Orthorhombic Si6Sn2CGe3 from first principles

Si6Sn2CGe3 was modelled from Si2CGe (Fmm2; itself made from Si by substitution) by replacing 66.7% of the C by Sn in an ordered pattern.

Method
Our DFT code relaxed the cell in r2SCAN, with our DFT code's soft PAW datasets, plane waves to 500 eV, Gaussian smearing of 0.1 eV. A copy was also relaxed with the hybrid HSE06 (our DFT code), PBEsol (our DFT code) and the machine-learned potential MACE-MPA-0.

Computing times, on virtual CPUs of a shared AMD EPYC server
Method | k-points | One run
r2SCAN (our DFT code) | 6×6×6 | 2.1 min on 1 CPU
PBEsol (our DFT code) | 6×6×6 | 78 s on 1 CPU
MS-PBEl (VASP) | 6×6×6 | not given
HSE06 (our DFT code) | 6×6×6 | 71 s on 8 CPUs
HSE12s (our DFT code) | 6×6×6 | 68 s on 8 CPUs
MACE-MPA-0 | n/a | under 1 s on 1 CPU
One run is the wall time to compute the 12-atom cell from scratch, at fixed geometry with those k-points, plus any analysis of its bands, orbitals and charges, which differs between methods.

The formation energy's elemental references include diamond-cubic C.

Properties
Band gap (eV): r2SCAN gives 0.08, HSE06 gives 0.38, PBEsol gives 0.00
Formation energy (eV/atom): r2SCAN gives 0.282, HSE06 gives 0.291, PBEsol gives 0.262, MACE-MPA-0 gives 0.271
Volume per atom (Å³): r2SCAN gives 21.68, HSE06 gives 21.61, PBEsol gives 21.48, MACE-MPA-0 gives 21.87
Bulk modulus (GPa): HSE06 gives 80, PBEsol gives 75, MACE-MPA-0 gives 49
Harmonic-mean electron mass (m_e): HSE06 gives 0.245
Harmonic-mean hole mass (m_e): HSE06 gives 0.28

The r2SCAN gap is so narrow that the bands may be crossed or inverted.

Stability
At 0 K, r2SCAN finds no imaginary vibration at the zone centre. In r2SCAN it is unstable against its elements.

Structure
{"space_group": "Fmm2 (No. 42)", "abc_angstrom": [9.384, 11.751, 9.439], "angles": [90, 90, 90], "sites": [["Sn", "8c", 0, 0.1804, 0.3445], ["C", "4a", 0, 0, 0.8381], ["Si", "16e", 0.1956, 0.1588, 0.1544], ["Si", "8d", 0.3452, 0, 0.1973], ["Ge", "8c", 0, 0.3711, 0.481], ["Ge", "4a", 0, 0, 0.4989]]}